Hf2Ti2SSe7 (P3m1)

The starting structure is that of HfSe2 (P-3m1), with 1/2 of the Hf replaced by Ti and 1/8 of the Se replaced by S in one ordered arrangement.

Method
Structure relaxed by r2SCAN+D3(BJ) in our DFT code. Also run on that structure: the hybrid HSEsol (our DFT code). Relaxed separately: rVV10 (our DFT code) and the hybrid HSE06+D3(BJ) (our DFT code).

Computing times, on virtual CPUs of a shared AMD EPYC server
Method | k-points | One run
r2SCAN+D3(BJ) (our DFT code) | 10×10×2 | 2.6 min on 1 CPU
r2SCAN+D3(BJ) (VASP) | 10×10×2 | not given
rVV10 (our DFT code) | 10×10×2 | 98 s on 1 CPU
rMS-RPBEl (VASP) | 10×10×2 | not given
r2SCAN (VASP) | 10×10×2 | not given
HSEsol (our DFT code) | 10×10×2 | 94 s on 12 CPUs
HSE06+D3(BJ) (our DFT code) | 10×10×2 | 86 s on 12 CPUs
One run is the wall time to compute the 12-atom cell from scratch, at fixed geometry with those k-points, plus any analysis of its bands, orbitals and charges, which differs between methods.

The formation energy's elemental references include the S8 molecule. HSE06+D3(BJ) (our DFT code): In tests on layered crystals, this functional made a layer's own lattice about 1% too small, and put the layers about 3% too close. HSEsol tends to make a metal's bands too wide and its moments too large, so a GGA is often nearer to measurement. HSE06+D3(BJ) tends to make a metal's bands too wide and its moments too large, so a GGA is often nearer to measurement. HSEsol is HSE06's screened hybrid on PBEsol in place of PBE. The density of states is a broadened average over interpolated bands, and can be 20% or more from the value at the Fermi level itself. A review of the runs doubts the density of states, as the average over energy may be far from the value at the Fermi level itself, and can even change the other way.

Structure
The crystal is trigonal (P3m1). Its primitive cell in POSCAR format:
Hf2Ti2SSe7
1.0
3.6385 0 0
-1.8193 -3.1511 0
0 0 -24.2836
S Ti Se Hf
1 2 7 2
Direct
0.6667 0.3333 0.1905
0 0 0.7471
0 0 0.5021
0.3333 0.6667 0.808
0.6667 0.3333 0.9332
0.3333 0.6667 0.563
0.6667 0.3333 0.6862
0.3333 0.6667 0.3155
0.6667 0.3333 0.4412
0.3333 0.6667 0.0654
0 0 0.9993
0 0 0.2485

Properties
Property | Method and value
Formation energy (eV/atom) | r2SCAN+D3(BJ) gives −1.454, rVV10 gives −1.219, HSE06+D3(BJ) gives −1.434
Bulk modulus (GPa) | rVV10 gives 37
Density of states within 0.4 eV of E_F (states/eV per atom) | r2SCAN+D3(BJ) gives 0.19, rVV10 gives 0.29, HSEsol gives 0.07, HSE06+D3(BJ) gives 0.09
Shear modulus (GPa) | rVV10 gives 23